Computed properties of SrCu2SbF8 (P-1)

SrCu2SbF8 was built from SrAg2BiF8 (P-1) by replacing Ag by Cu, then replacing Bi by Sb.

Method
Structure relaxed by r2SCAN in the program VASP. Relaxed separately: PBEsol (GPAW) and the machine-learned potential SevenNet-l3i5.

Computing times, on virtual CPUs of a shared Intel Xeon server
Method | k-points | One run
r2SCAN (VASP) | 8×6×4 | not given
r2SCAN (GPAW) | 8×6×4 | 8.2 min on 8 CPUs
PBEsol (GPAW) | 8×6×4 | 5.5 min on 8 CPUs
TM (VASP) | 8×6×4 | not given
HSE06 (VASP) | 5×4×2 | not given
SevenNet-l3i5 | n/a | under 1 s on 1 CPU
One run is the wall time to compute the 12-atom cell from scratch, at fixed geometry with those k-points, plus any analysis of its bands, orbitals and charges, which differs between methods.

A machine-learned potential finds that this structure, once disturbed, distorts and gains at least 22 meV per atom. The spins were started parallel, and another order may lie lower.

Structure
data_SrCu2SbF8
_symmetry_space_group_name_H-M 'P-1'
_symmetry_Int_Tables_number 2
_cell_length_a 4.028
_cell_length_b 5.363
_cell_length_c 7.906
_cell_angle_alpha 81.73
_cell_angle_beta 88.76
_cell_angle_gamma 82.59
loop_
_atom_site_label
_atom_site_fract_x
_atom_site_fract_y
_atom_site_fract_z
F1 0.9221 0.254 0.2433
F2 0.0866 0.744 0.2998
F3 0.4374 0.2444 0.4616
F4 0.5507 0.7338 0.047
Sr1 0 0 0
Cu1 0.4957 0.4983 0.2537
Sb1 0 0 0.5

Properties
Formation energy (eV/atom): r2SCAN gives −2.487, PBEsol gives −2.227, SevenNet-l3i5 gives −2.307
Spin moment per atom (μB): r2SCAN gives 0.08, PBEsol gives 0.08
Volume per atom (Å³): r2SCAN gives 13.97, PBEsol gives 14.01, SevenNet-l3i5 gives 14.64
Bulk modulus (GPa): SevenNet-l3i5 gives 46

It has no band gap in r2SCAN. TASK in the program GPAW has no result, as it didn't converge within the allowed steps. PBEsol+DMFT in the program w2dynamics has no result, as its self-consistent loop didn't settle.

Stability
At 0 K, SevenNet-l3i5 finds it unstable, with imaginary vibration at the zone centre (down to 118i cm⁻¹).